Crystal record: Bi4TeSe5 (Cm)

Bi4TeSe5 was built from Bi2Te3 (R3m) by replacing 83.3% of the Te by Se in an ordered pattern.

Structure relaxed by r2SCAN+D3(BJ) in our DFT code. Also run on that structure: the hybrid HSE06+D3(BJ) (VASP). Relaxed separately: rVV10 (our DFT code) and the machine-learned potential SevenNet-0+D3(BJ).

Computing times, on virtual CPUs of a shared AMD EPYC server
Method | k-points | One run
r2SCAN+D3(BJ) (our DFT code) | 5×3×5 | 2.3 min on 1 CPU
rVV10 (our DFT code) | 5×3×5 | 79 s on 1 CPU
r2SCAN+rVV10 (VASP) | 5×3×5 | not given
HSE06+D3(BJ) (VASP) | 3×2×3 | not given
DD-PBE0 (our DFT code) | 3×2×3 | 64 s on 2 CPUs
SevenNet-0+D3(BJ) | n/a | under 1 s on 1 CPU
One run is the wall time to compute the 10-atom cell from scratch, at fixed geometry with those k-points, plus any analysis of its bands, orbitals and charges, which differs between methods. One run of DD-PBE0 (our DFT code) leaves out the run for its permittivity.

Spin-orbit coupling is left out of the properties listed below, though the crystal holds Bi and Te.

Monoclinic, Cm (No. 8), with a = 20.397 Å, b = 4.166 Å, c = 7.196 Å, β = 96.7°
Se 2a (0.5783, 0, 0.857), 2a (0.0774, 0, 0.361), 2a (0.2313, 0, 0.744), 2a (0.4047, 0, 0.133), 2a (0.9061, 0, 0.636)
Te 2a (0.7189, 0, 0.241)
Bi 2a (0.0021, 0, 0.000), 2a (0.5011, 0, 0.501), 2a (0.8083, 0, 0.933), 2a (0.3074, 0, 0.440)

Property | r2SCAN+D3(BJ) | HSE06+D3(BJ) | rVV10 | SevenNet-0+D3(BJ)
Band gap (eV) | 0.51 | 0.66 | 0.19 | n/a
Formation energy (eV/atom) | −0.393 | n/a | −0.337 | −0.391
Volume per atom (Å³) | 30.37 | n/a | 31.43 | 29.35
Bulk modulus (GPa) | 31 | n/a | 35 | 37
Harmonic-mean electron mass (m_e) | 0.148 | n/a | n/a | n/a
Harmonic-mean hole mass (m_e) | 0.33 | n/a | n/a | n/a
Shear modulus (GPa) | 17 | n/a | 17 | 12

The tight-binding model GFN1-xTB disagrees on the volume per atom, giving 26.48 Å³.

At 0 K, rVV10 finds no imaginary vibration at the zone centre.